Computed properties of CuTiN2 (Pnma)

This crystal was modelled from ZnTiN2 (Pna21) by replacing Zn by Cu.

r2SCAN: meta-GGA DFT (VASP), gave the structure
PBEsol: plane-wave DFT (VASP), relaxed for itself
PET-OMat-S: machine-learned potential, relaxed for itself

Computing times, on virtual CPUs of a shared Intel Xeon server
Method | k-points | One run
r2SCAN (VASP) | 5×5×6 | 3.8 min on 8 CPUs
PBEsol (VASP) | 5×5×6 | 4.2 min on 2 CPUs
rSCAN (VASP) | 5×5×6 | 13 min on 2 CPUs
HSE06 (VASP) | 3×3×3 | 5.4 min on 16 CPUs
PET-OMat-S | n/a | under 1 s on 1 CPU
One run is the wall time to compute the 16-atom cell from scratch, at fixed geometry with those k-points, plus any analysis of its bands, orbitals and charges, which differs between methods.

The cell's proportions changed by 35% as it relaxed. The density of states is a broadened average over interpolated bands, and can be 20% or more from the value at the Fermi level itself.

The crystal is orthorhombic (Pnma). Its primitive cell in POSCAR format:
CuTiN2
1.0
6.0843 0 0
0 6.9206 0
0 0 4.1232
N Ti Cu
8 4 4
Direct
0.0698 0.6182 0.5599
0.9302 0.3818 0.06
0.4302 0.1182 0.06
0.5698 0.8818 0.5599
0.0947 0.1312 0.5599
0.9053 0.8688 0.06
0.4053 0.6312 0.06
0.5947 0.3688 0.5599
0.0834 0.6317 0.06
0.9166 0.3683 0.5599
0.4166 0.1317 0.5599
0.5834 0.8683 0.06
0.0947 0.1223 0.06
0.9053 0.8777 0.5599
0.4053 0.6223 0.5599
0.5947 0.3777 0.06

At 0 K, PET-OMat-S finds no imaginary vibration in a supercell of 64 atoms.

Property | r2SCAN | PBEsol | PET-OMat-S
Formation energy (eV/atom) | −0.771 | −0.696 | −0.594
Volume per atom (Å³) | 10.85 | 10.61 | 11.06
Bulk modulus (GPa) | n/a | n/a | 160
Density of states within 0.4 eV of E_F (states/eV per atom) | 0.25 | 0.27 | n/a

It has no band gap in r2SCAN, and the states at the Fermi level are mainly Cu d and N p.